Relaxed structures: Pd3In

In Pd3In, one Pd atom in 24 was replaced by Sb, Pb or Bi. All runs used one cell of 32 atoms, in which the atoms and the lattice relaxed.

Sb substituting for Pd in Pd3In (Pm-3m), 1 in 24, relaxed in r2SCAN (our DFT code):
{"group": "P4/mmm", "cell": {"a": 8.157, "c": 7.793}, "sites": [["In", "4j", 0.2672, 0.2672, 0], ["In", "4k", 0.247, 0.247, 0.5], ["Pd", "1b", 0, 0, 0.5], ["Pd", "1c", 0.5, 0.5, 0], ["Pd", "1d", 0.5, 0.5, 0.5], ["Pd", "2e", 0, 0.5, 0.5], ["Pd", "2f", 0, 0.5, 0], ["Pd", "8s", 0, 0.248, 0.2401], ["Pd", "8t", 0.2487, 0.5, 0.2562], ["Sb", "1a", 0, 0, 0]]}

Sb substituting for Pd in Pd3In (Pm-3m), 1 in 24, relaxed in PBEsol (VASP):
{"group": "P4/mmm", "cell": {"a": 8.099, "c": 7.74}, "sites": [["In", "4j", 0.2666, 0.2666, 0], ["In", "4k", 0.2467, 0.2467, 0.5], ["Pd", "1b", 0, 0, 0.5], ["Pd", "1c", 0.5, 0.5, 0], ["Pd", "1d", 0.5, 0.5, 0.5], ["Pd", "2e", 0, 0.5, 0.5], ["Pd", "2f", 0, 0.5, 0], ["Pd", "8s", 0, 0.2484, 0.2404], ["Pd", "8t", 0.2489, 0.5, 0.2563], ["Sb", "1a", 0, 0, 0]]}

Sb substituting for Pd in Pd3In (Pm-3m), 1 in 24, relaxed in LDA (our DFT code):
{"group": "P4/mmm", "cell": {"a": 8.02, "c": 7.663}, "sites": [["In", "4j", 0.2665, 0.2665, 0], ["In", "4k", 0.2466, 0.2466, 0.5], ["Pd", "1b", 0, 0, 0.5], ["Pd", "1c", 0.5, 0.5, 0], ["Pd", "1d", 0.5, 0.5, 0.5], ["Pd", "2e", 0, 0.5, 0.5], ["Pd", "2f", 0, 0.5, 0], ["Pd", "8s", 0, 0.2486, 0.2408], ["Pd", "8t", 0.2489, 0.5, 0.2564], ["Sb", "1a", 0, 0, 0]]}

Sb substituting for Pd in Pd3In (Pm-3m), 1 in 24, relaxed in HSE06 (our DFT code):
{"group": "P4/mmm", "cell": {"a": 8.161, "c": 7.801}, "sites": [["In", "4j", 0.268, 0.268, 0], ["In", "4k", 0.2475, 0.2475, 0.5], ["Pd", "1b", 0, 0, 0.5], ["Pd", "1c", 0.5, 0.5, 0], ["Pd", "1d", 0.5, 0.5, 0.5], ["Pd", "2e", 0, 0.5, 0.5], ["Pd", "2f", 0, 0.5, 0], ["Pd", "8s", 0, 0.2468, 0.2382], ["Pd", "8t", 0.2486, 0.5, 0.256], ["Sb", "1a", 0, 0, 0]]}

Pb substituting for Pd in Pd3In (Pm-3m), 1 in 24, relaxed in r2SCAN (our DFT code):
{"group": "P4/mmm", "cell": {"a": 8.158, "c": 7.833}, "sites": [["In", "4j", 0.2665, 0.2665, 0], ["In", "4k", 0.2474, 0.2474, 0.5], ["Pb", "1a", 0, 0, 0], ["Pd", "1b", 0, 0, 0.5], ["Pd", "1c", 0.5, 0.5, 0], ["Pd", "1d", 0.5, 0.5, 0.5], ["Pd", "2e", 0, 0.5, 0.5], ["Pd", "2f", 0, 0.5, 0], ["Pd", "8s", 0, 0.251, 0.2454], ["Pd", "8t", 0.2493, 0.5, 0.2559]]}

Pb substituting for Pd in Pd3In (Pm-3m), 1 in 24, relaxed in PBEsol (VASP):
{"group": "P4/mmm", "cell": {"a": 8.098, "c": 7.78}, "sites": [["In", "4j", 0.2656, 0.2656, 0], ["In", "4k", 0.2472, 0.2472, 0.5], ["Pb", "1a", 0, 0, 0], ["Pd", "1b", 0, 0, 0.5], ["Pd", "1c", 0.5, 0.5, 0], ["Pd", "1d", 0.5, 0.5, 0.5], ["Pd", "2e", 0, 0.5, 0.5], ["Pd", "2f", 0, 0.5, 0], ["Pd", "8s", 0, 0.2514, 0.2456], ["Pd", "8t", 0.2494, 0.5, 0.2559]]}

Pb substituting for Pd in Pd3In (Pm-3m), 1 in 24, relaxed in LDA (our DFT code):
{"group": "P4/mmm", "cell": {"a": 8.017, "c": 7.703}, "sites": [["In", "4j", 0.2656, 0.2656, 0], ["In", "4k", 0.2471, 0.2471, 0.5], ["Pb", "1a", 0, 0, 0], ["Pd", "1b", 0, 0, 0.5], ["Pd", "1c", 0.5, 0.5, 0], ["Pd", "1d", 0.5, 0.5, 0.5], ["Pd", "2e", 0, 0.5, 0.5], ["Pd", "2f", 0, 0.5, 0], ["Pd", "8s", 0, 0.2515, 0.2457], ["Pd", "8t", 0.2494, 0.5, 0.2559]]}

Pb substituting for Pd in Pd3In (Pm-3m), 1 in 24, relaxed in HSE06 (our DFT code):
{"group": "P4/mmm", "cell": {"a": 8.165, "c": 7.835}, "sites": [["In", "4j", 0.2673, 0.2673, 0], ["In", "4k", 0.2479, 0.2479, 0.5], ["Pb", "1a", 0, 0, 0], ["Pd", "1b", 0, 0, 0.5], ["Pd", "1c", 0.5, 0.5, 0], ["Pd", "1d", 0.5, 0.5, 0.5], ["Pd", "2e", 0, 0.5, 0.5], ["Pd", "2f", 0, 0.5, 0], ["Pd", "8s", 0, 0.2499, 0.244], ["Pd", "8t", 0.2494, 0.5, 0.2557]]}

Bi substituting for Pd in Pd3In (Pm-3m), 1 in 24, relaxed in r2SCAN (our DFT code):
{"group": "P4/mmm", "cell": {"a": 8.159, "c": 7.852}, "sites": [["Bi", "1a", 0, 0, 0], ["In", "4j", 0.268, 0.268, 0], ["In", "4k", 0.2479, 0.2479, 0.5], ["Pd", "1b", 0, 0, 0.5], ["Pd", "1c", 0.5, 0.5, 0], ["Pd", "1d", 0.5, 0.5, 0.5], ["Pd", "2e", 0, 0.5, 0.5], ["Pd", "2f", 0, 0.5, 0], ["Pd", "8s", 0, 0.2519, 0.2457], ["Pd", "8t", 0.2495, 0.5, 0.256]]}

Bi substituting for Pd in Pd3In (Pm-3m), 1 in 24, relaxed in PBEsol (VASP):
{"group": "P4/mmm", "cell": {"a": 8.101, "c": 7.796}, "sites": [["Bi", "1a", 0, 0, 0], ["In", "4j", 0.2673, 0.2673, 0], ["In", "4k", 0.2476, 0.2476, 0.5], ["Pd", "1b", 0, 0, 0.5], ["Pd", "1c", 0.5, 0.5, 0], ["Pd", "1d", 0.5, 0.5, 0.5], ["Pd", "2e", 0, 0.5, 0.5], ["Pd", "2f", 0, 0.5, 0], ["Pd", "8s", 0, 0.2522, 0.2457], ["Pd", "8t", 0.2496, 0.5, 0.2561]]}

Bi substituting for Pd in Pd3In (Pm-3m), 1 in 24, relaxed in LDA (our DFT code):
{"group": "P4/mmm", "cell": {"a": 8.021, "c": 7.717}, "sites": [["Bi", "1a", 0, 0, 0], ["In", "4j", 0.2673, 0.2673, 0], ["In", "4k", 0.2475, 0.2475, 0.5], ["Pd", "1b", 0, 0, 0.5], ["Pd", "1c", 0.5, 0.5, 0], ["Pd", "1d", 0.5, 0.5, 0.5], ["Pd", "2e", 0, 0.5, 0.5], ["Pd", "2f", 0, 0.5, 0], ["Pd", "8s", 0, 0.2523, 0.2458], ["Pd", "8t", 0.2496, 0.5, 0.2562]]}

Bi substituting for Pd in Pd3In (Pm-3m), 1 in 24, relaxed in HSE06 (our DFT code):
{"group": "P4/mmm", "cell": {"a": 8.16, "c": 7.862}, "sites": [["Bi", "1a", 0, 0, 0], ["In", "4j", 0.2688, 0.2688, 0], ["In", "4k", 0.2483, 0.2483, 0.5], ["Pd", "1b", 0, 0, 0.5], ["Pd", "1c", 0.5, 0.5, 0], ["Pd", "1d", 0.5, 0.5, 0.5], ["Pd", "2e", 0, 0.5, 0.5], ["Pd", "2f", 0, 0.5, 0], ["Pd", "8s", 0, 0.2506, 0.2438], ["Pd", "8t", 0.2493, 0.5, 0.2558]]}
